Relaxed structures from a DFT study of InP (F-43m) with Ge on 3.7% of the In sites (7.3×10²⁰ cm⁻³); periodic array of neutral dopants, at the undoped r2SCAN+rVV10 lattice

They can include metastable forms, forms that only their symmetry keeps from distorting, and reference structures, such as a clean host or a free molecule. Many lattices were held, and may come from another functional.

A doped cell (GeIn26P27), relaxed in r2SCAN on the undoped crystal's lattice:
{"group": "F-43m", "cell": {"a": 17.657}, "sites": [["Ge", "4a", 0, 0, 0], ["In", "16e", 0.1667, 0.1667, 0.3333], ["In", "16e", 0.1668, 0.1668, 0.6668], ["In", "24f", 0, 0, 0.3336], ["In", "48h", 0.0002, 0.166, 0.166], ["P", "4c", 0.25, 0.25, 0.25], ["P", "16e", 0.0799, 0.0799, 0.9201], ["P", "16e", 0.0834, 0.0834, 0.5834], ["P", "24g", 0.0831, 0.25, 0.75], ["P", "48h", 0.0832, 0.0832, 0.2501]]}
